V2MoP3 (R32)

V2MoP3 was modelled from MoP (P-6m2) by replacing 66.7% of the Mo by V in an ordered pattern.

r2SCAN: meta-GGA DFT (VASP), gave the structure
PBEsol: plane-wave DFT (VASP), relaxed for itself

Computing times, on virtual CPUs of a shared AMD EPYC server
Method | k-points | One run
r2SCAN (VASP) | 9×9×9 | not given
PBEsol (VASP) | 9×9×9 | not given
LAK (VASP) | 9×9×9 | not given
rMS-RPBEl (VASP) | 9×9×9 | not given
RPA@r2SCAN (VASP) | n/a | not given
PBEsol+DMFT (w2dynamics) | 12×12×12 | 21 min on 8 CPUs
One run is the wall time to compute the 6-atom cell from scratch, at fixed geometry with those k-points, plus any analysis of its bands, orbitals and charges, which differs between methods. The RPA's time for a cell covers about twenty starts of its program, on the primitive cell and several k-meshes, which count as one run. DMFT's k-points and times are for primitive cells, which can have fewer atoms, and one run covers its bands and all the iterations of its loop.

The formation energy's elemental references include orthorhombic P. The thermal expansion is from quasi-harmonic theory to first order, for the perfect crystal. Against 85 measured crystals, PBEsol's mean coefficient was typically 8% off in insulators and 12% in metals, mostly too low, and one time in ten a quarter off or more. The phonons were computed in supercells, with k-meshes of their own and a smearing of 0.3 eV. The heat capacity is that of harmonic phonons and any free electrons at the static lattice, with the work of expansion. Against 97 measured crystals, PBEsol's heat capacity was typically 1.5% off, and one time in ten 5% or more.

Method | Formation energy (eV/atom) | Volume per atom (Å³) | Mean linear thermal expansion coefficient at 300 K (10⁻⁶/K) | Heat capacity at constant pressure at 300 K (J/(K·mol of atoms))
r2SCAN | −0.815 | 13.68 | n/a | n/a
PBEsol | −0.865 | 13.36 | 5.90 | 21.2

It has no band gap in r2SCAN, and the states at the Fermi level are mainly V d and Mo d. Dynamical mean-field theory (PBEsol+DMFT in w2dynamics; U = 3.2 eV and J = 0.53 eV on Mo d; U = 4.9 eV and J = 0.64 eV on V d; a static U of 2 eV on P p) describes the paramagnet at 600 K. Such results depend on U and J, and some true Mott insulators stay metals. The paramagnet is a Fermi liquid. It has a mass enhancement of 1.2 and no large unscreened d moment.

At 0 K, PBEsol finds no imaginary vibration at the zone centre. Its r2SCAN energy of mixing from MoP and VP in the P-6m2 structure is −11 meV/atom. The RPA's numerical error is about 5 meV per atom in a crystal with a clear gap and 15 in one without, or at times three times that, so it doesn't resolve smaller differences. In RPA@r2SCAN (VASP), at the r2SCAN geometry, this crystal's formation energy from the elements is −0.778 eV/atom, and its energy of mixing from MoP and VP in the P-6m2 structure is −7.4 meV/atom.

The crystal is trigonal (R32). Its primitive cell in POSCAR format:
V2MoP3
1.0
3.1697 0 3.145
-1.5848 2.745 3.145
-1.5848 -2.745 3.145
P V Mo
3 2 1
Direct
0.1592 0.5075 0.8333
0.5075 0.8333 0.1592
0.8333 0.1592 0.5075
0.0015 0.0015 0.0015
0.6651 0.6651 0.6651
0.3333 0.3333 0.3333